Computed properties of ZrSc5AlAs2 (Amm2)

ZrSc5AlAs2 was modelled from Zr6AlAs2 (P-62m) by replacing 83.3% of the Zr by Hf in an ordered pattern, then replacing Hf by Sc.

r2SCAN: meta-GGA DFT (our DFT code), gave the structure
HSE06: hybrid DFT (our DFT code), relaxed for itself
PBEsol: plane-wave DFT (our DFT code), relaxed for itself
PET-MAD-S 1.6: machine-learned potential, relaxed for itself

Computing times, on virtual CPUs of a shared AMD EPYC server
Method | k-points | One run
r2SCAN (our DFT code) | 5×5×9 | 82 s on 1 CPU
PBEsol (our DFT code) | 5×5×9 | 57 s on 1 CPU
OFR2 (VASP) | 5×5×9 | not given
r2SCAN+SOC (our DFT code) | 5×5×9 | 2.5 min on 2 CPUs
HSE06 (our DFT code) | 5×5×9 | 1.7 min on 6 CPUs
PET-MAD-S 1.6 | n/a | under 1 s on 1 CPU
One run is the wall time to compute the 9-atom cell from scratch, at fixed geometry with those k-points, plus any analysis of its bands, orbitals and charges, which differs between methods.

HSE06 tends to make a metal's bands too wide and its moments too large, so a GGA is often nearer to measurement. The density of states is a broadened average over interpolated bands, and can be 20% or more from the value at the Fermi level itself.

The crystal is orthorhombic (Amm2). Its primitive cell in extended XYZ format, in Å:
9
Lattice="7.4359 0.103 0 -3.6288 6.2852 0 0 0 3.9846" pbc="T T T"
Al -0.012 0.021 0
As 3.694 2.115 1.992
As 0.129 4.246 1.992
Sc -2.148 3.721 0
Sc 4.451 0.079 0
Sc 1.513 2.573 0
Sc -1.698 6.291 1.992
Sc 2.837 4.719 1.992
Zr -0.973 1.685 1.992

Property | Method and value
Formation energy (eV/atom) | r2SCAN gives −0.813, HSE06 gives −0.814, PBEsol gives −0.733, PET-MAD-S 1.6 gives −0.803
Volume per atom (Å³) | r2SCAN gives 20.86, HSE06 gives 20.84, PBEsol gives 20.20, PET-MAD-S 1.6 gives 20.57
Bulk modulus (GPa) | PET-MAD-S 1.6 gives 78
Density of states at E_F (states/eV per atom) | r2SCAN gives 1.05, HSE06 gives 0.62, PBEsol gives 1.30

It has no band gap in r2SCAN, and the states at the Fermi level are mainly Sc d. It has none in HSE06 either.

At 0 K, PET-MAD-S 1.6 finds it unstable, with imaginary vibration in a supercell of 18 atoms (down to 33i cm⁻¹).